Relaxed structures: Mg2Cd4S4TeSe

Superlattices of Mg2Cd4S4TeSe and Mg2Hg4S4TeSe were built with (001) interfaces. Each has n planes of Cd and then n of Hg, and n was varied. Indices refer to the conventional cell of the ordered crystal (Cm). Each stands free: its atoms and lattice relaxed, so the two kinds of layer share one in-plane lattice. The two pure crystals are given unstrained, in the same structure.

Mg2Cd4S4TeSe (Cm), relaxed in HSE06 (VASP):
{"group": "Cm", "cell": {"a": 7.324, "b": 12.636, "c": 7.322, "beta": 109.3}, "sites": [["Cd", "4b", 0.4911, 0.3217, 0.0081], ["Cd", "4b", 0.4953, 0.1695, 0.5048], ["Mg", "2a", 0.002, 0, 0.4722], ["Mg", "2a", 0.0268, 0.5, 0.9999], ["S", "4b", 0.1218, 0.1664, 0.3787], ["S", "4b", 0.122, 0.3372, 0.8771], ["Se", "2a", 0.1307, 0.5, 0.3705], ["Te", "2a", 0.13, 0, 0.8699]]}

Mg2Cd2Hg2S4TeSe (Cm), 1 + 1 superlattice, relaxed in PBEsol (VASP):
{"group": "Cm", "cell": {"a": 7.285, "b": 12.609, "c": 7.275, "beta": 109.16}, "sites": [["Cd", "4b", 0.4907, 0.3215, 0.0072], ["Hg", "4b", 0.4946, 0.1694, 0.5051], ["Mg", "2a", 0.0041, 0, 0.4737], ["Mg", "2a", 0.0264, 0.5, 0.9982], ["S", "4b", 0.1209, 0.1667, 0.3764], ["S", "4b", 0.1234, 0.336, 0.8788], ["Se", "2a", 0.1313, 0.5, 0.371], ["Te", "2a", 0.1288, 0, 0.8722]]}

Mg2Cd2Hg2S4TeSe (Cm), 1 + 1 superlattice, relaxed in r2SCAN (VASP):
{"group": "Cm", "cell": {"a": 7.34, "b": 12.661, "c": 7.33, "beta": 109.18}, "sites": [["Cd", "4b", 0.4905, 0.3215, 0.007], ["Hg", "4b", 0.4952, 0.1692, 0.505], ["Mg", "2a", 0.0036, 0, 0.4748], ["Mg", "2a", 0.0253, 0.5, 0.9984], ["S", "4b", 0.1203, 0.1653, 0.3767], ["S", "4b", 0.1229, 0.3373, 0.8798], ["Se", "2a", 0.1333, 0.5, 0.3687], ["Te", "2a", 0.1299, 0, 0.871]]}

Mg2Cd2Hg2S4TeSe (Cm), 2 + 2 superlattice, relaxed in HSE06 (VASP):
{"group": "Cm", "cell": {"a": 7.336, "b": 12.666, "c": 14.077, "beta": 100.31}, "sites": [["Cd", "4b", 0.242, 0.1694, 0.7478], ["Cd", "4b", 0.4866, 0.3218, 0.9958], ["Hg", "4b", 0.2421, 0.3305, 0.2471], ["Hg", "4b", 0.49, 0.1754, 0.4975], ["Mg", "2a", 0.0258, 0.5, 0.0002], ["Mg", "2a", 0.0286, 0, 0.4985], ["Mg", "2a", 0.2656, 0.5, 0.7659], ["Mg", "2a", 0.2661, 0, 0.2625], ["S", "4b", 0.1825, 0.1623, 0.5621], ["S", "4b", 0.1827, 0.337, 0.06], ["S", "4b", 0.4317, 0.3335, 0.8105], ["S", "4b", 0.4319, 0.1659, 0.3108], ["Se", "2a", 0.4446, 0, 0.8149], ["Se", "2a", 0.4466, 0.5, 0.314], ["Te", "2a", 0.1941, 0, 0.0643], ["Te", "2a", 0.1998, 0.5, 0.5667]]}

Mg2Cd2Hg2S4TeSe (Cm), 2 + 2 superlattice, relaxed in PBEsol (VASP):
{"group": "Cm", "cell": {"a": 7.281, "b": 12.6, "c": 13.982, "beta": 100.42}, "sites": [["Cd", "4b", 0.2415, 0.1697, 0.748], ["Cd", "4b", 0.487, 0.3214, 0.9954], ["Hg", "4b", 0.241, 0.3301, 0.2466], ["Hg", "4b", 0.4888, 0.1756, 0.4978], ["Mg", "2a", 0.0264, 0.5, 0], ["Mg", "2a", 0.0298, 0, 0.4982], ["Mg", "2a", 0.2664, 0.5, 0.7668], ["Mg", "2a", 0.2672, 0, 0.263], ["S", "4b", 0.1828, 0.1631, 0.563], ["S", "4b", 0.1841, 0.3361, 0.0597], ["S", "4b", 0.4326, 0.3323, 0.8107], ["S", "4b", 0.4328, 0.1669, 0.3113], ["Se", "2a", 0.4419, 0, 0.8139], ["Se", "2a", 0.4449, 0.5, 0.3129], ["Te", "2a", 0.1926, 0, 0.0637], ["Te", "2a", 0.1999, 0.5, 0.5668]]}

Mg2Cd2Hg2S4TeSe (Cm), 2 + 2 superlattice, relaxed in r2SCAN (VASP):
{"group": "Cm", "cell": {"a": 7.336, "b": 12.653, "c": 14.084, "beta": 100.4}, "sites": [["Cd", "4b", 0.013, 0.1785, 0.0044], ["Cd", "4b", 0.2581, 0.3306, 0.2519], ["Hg", "4b", 0.0101, 0.3242, 0.5021], ["Hg", "4b", 0.2588, 0.1697, 0.7533], ["Mg", "2a", 0.2344, 0.5, 0.7377], ["Mg", "2a", 0.2346, 0, 0.2339], ["Mg", "2a", 0.4716, 0.5, 0.5019], ["Mg", "2a", 0.4744, 0, 0.0001], ["S", "4b", 0.0683, 0.1664, 0.1896], ["S", "4b", 0.0685, 0.3345, 0.6891], ["S", "4b", 0.3169, 0.1627, 0.9408], ["S", "4b", 0.3177, 0.3384, 0.4373], ["Se", "2a", 0.0522, 0, 0.6859], ["Se", "2a", 0.055, 0.5, 0.185], ["Te", "2a", 0.2992, 0, 0.4329], ["Te", "2a", 0.3056, 0.5, 0.9358]]}

Mg2Hg4S4TeSe (Cm), relaxed in PBEsol (VASP):
{"group": "Cm", "cell": {"a": 7.297, "b": 12.625, "c": 7.296, "beta": 108.86}, "sites": [["Hg", "4b", 0.4923, 0.3246, 0.0069], ["Hg", "4b", 0.4931, 0.1693, 0.5069], ["Mg", "2a", 0.0008, 0, 0.4686], ["Mg", "2a", 0.0297, 0.5, 0.0022], ["S", "4b", 0.1211, 0.1673, 0.3783], ["S", "4b", 0.1221, 0.3364, 0.878], ["Se", "2a", 0.13, 0.5, 0.3721], ["Te", "2a", 0.1324, 0, 0.867]]}

Mg2Hg4S4TeSe (Cm), relaxed in r2SCAN (VASP):
{"group": "Cm", "cell": {"a": 7.353, "b": 12.677, "c": 7.35, "beta": 108.89}, "sites": [["Hg", "4b", 0.4931, 0.1692, 0.5065], ["Hg", "4b", 0.4932, 0.3244, 0.0062], ["Mg", "2a", 0.0285, 0.5, 0.0028], ["Mg", "2a", 0.4998, 0.5, 0.4701], ["S", "4b", 0.12, 0.1658, 0.3789], ["S", "4b", 0.122, 0.3381, 0.8787], ["Se", "2a", 0.1318, 0.5, 0.37], ["Te", "2a", 0.1333, 0, 0.8664]]}
